Crystal record: MgMo4Al (C2/m)

The starting structure is that of Cr2Al (I4/mmm), with half of the Al replaced by Mg and Cr replaced by Mo in one ordered arrangement.

How was it computed?
We optimised the atoms and lattice with plane-wave r2SCAN in VASP, keeping the symmetry. We then ran PBE+SOC (GPAW) on the result. For comparison we relaxed it with PBEsol (VASP) and the machine-learned potential PET-OMat-S.

Computing times, on virtual CPUs of a shared server
Method | k-points | One run
r2SCAN (VASP) | 12×12×6 | not given
r2SCAN (GPAW) | 12×12×6 | 6.4 min on 8 CPUs
PBEsol (VASP) | 12×12×6 | not given
PBE+SOC (GPAW) | 12×12×6 | 6.2 min on 4 CPUs
revTPSS (VASP) | 12×12×6 | not given
PET-OMat-S | n/a | under 1 s on 1 CPU
One run is the wall time to compute the 6-atom cell from scratch, at fixed geometry with those k-points, plus any analysis of its bands, orbitals and charges, which differs between methods.

The density of states is a broadened average over interpolated bands, and can be 20% or more from the value at the Fermi level itself. The k-mesh alone can make changes of about 3% in the density of states, so its trend here is hardly resolved.

Where are the atoms?
{"space_group": "C2/m (No. 12)", "abc_angstrom": [9.686, 3.257, 6.527], "angles": [90, 109.72, 90], "sites": [["Mg", "2a", 0, 0, 0], ["Al", "2c", 0, 0, 0.5], ["Mo", "4i", 0.3193, 0, 0.1644], ["Mo", "4i", 0.3174, 0, 0.6547]]}

What does the calculation predict?
Method | Formation energy (eV/atom) | Volume per atom (Å³) | Bulk modulus (GPa) | Density of states at E_F (states/eV per atom)
r2SCAN | 0.070 | 16.15 | n/a | 0.70
PBEsol | 0.093 | 15.88 | n/a | 0.77
PBE+SOC | n/a | n/a | n/a | 0.78
PET-OMat-S | 0.070 | 16.25 | 144 | n/a

It has no band gap in r2SCAN, and the states at the Fermi level are mainly Mo d. The force field EAM has no result, as it relaxes the parent to another structure.

What is known of its stability?
At 0 K, PET-OMat-S finds no imaginary vibration in a supercell of 48 atoms. In r2SCAN it is unstable against its elements.